Nb4O5S5 (P-1)

The starting structure is that of Ta2O5 (I4/mmm), with Ta replaced by Nb and half of the O replaced by S in one ordered arrangement.

How was it computed?
PBEsol: plane-wave DFT (VASP), gave the structure
SevenNet-0: machine-learned potential, relaxed for itself

Computing times, on virtual CPUs of a shared server
Method | k-points | One run
PBEsol (VASP) | 8×6×4 | 5.2 min on 16 CPUs
r2SCAN (VASP) | 8×6×4 | 16 min on 16 CPUs
SevenNet-0 | n/a | under 1 s on 1 CPU
One run is the wall time to compute the 14-atom cell from scratch, at fixed geometry with those k-points, plus any analysis of its bands, orbitals and charges, which differs between methods.

A machine-learned potential finds that this structure, once disturbed, distorts and gains at least 112 meV per atom. The density of states is a broadened average over interpolated bands, and can be 20% or more from the value at the Fermi level itself. The orbitals' densities at the program's own Fermi level add up to more than the PBEsol density of states. Two such values in three are over 10% too low, and some by half. The formation energy's elemental references include the S8 molecule.

What does the calculation predict?
Formation energy (eV/atom): PBEsol gives −1.536, SevenNet-0 gives −1.488
Volume per atom (Å³): PBEsol gives 22.57, SevenNet-0 gives 22.90
Bulk modulus (GPa): SevenNet-0 gives 36
Density of states within 0.4 eV of E_F (states/eV per atom): PBEsol gives 0.24

It has no band gap in PBEsol, and the states at the Fermi level are mainly Nb d.

What is known of its stability?
At 0 K, SevenNet-0 finds it unstable, with imaginary vibration at the zone centre (down to 85i cm⁻¹).

Where are the atoms?
The crystal is triclinic (P-1). Its primitive cell in extended XYZ format, in Å:
14
Lattice="5.3361 0.4321 -0.5662 3.0917 6.1624 -0.5631 1.7549 0.1171 9.8321" pbc="T T T"
O 0 0 0
O 2.066 1.132 1.485
O 4.214 3.297 -0.565
O 1.546 3.081 -0.282
O 8.117 5.58 7.218
S 5.027 2.671 2.19
S 2.423 3.14 4.635
S 3.545 0.275 4.633
S 0.877 0.059 4.916
S 5.155 4.041 6.513
Nb 5.735 2.237 0.001
Nb 1.887 1.381 3.321
Nb 8.296 5.33 5.382
Nb 4.448 4.474 8.702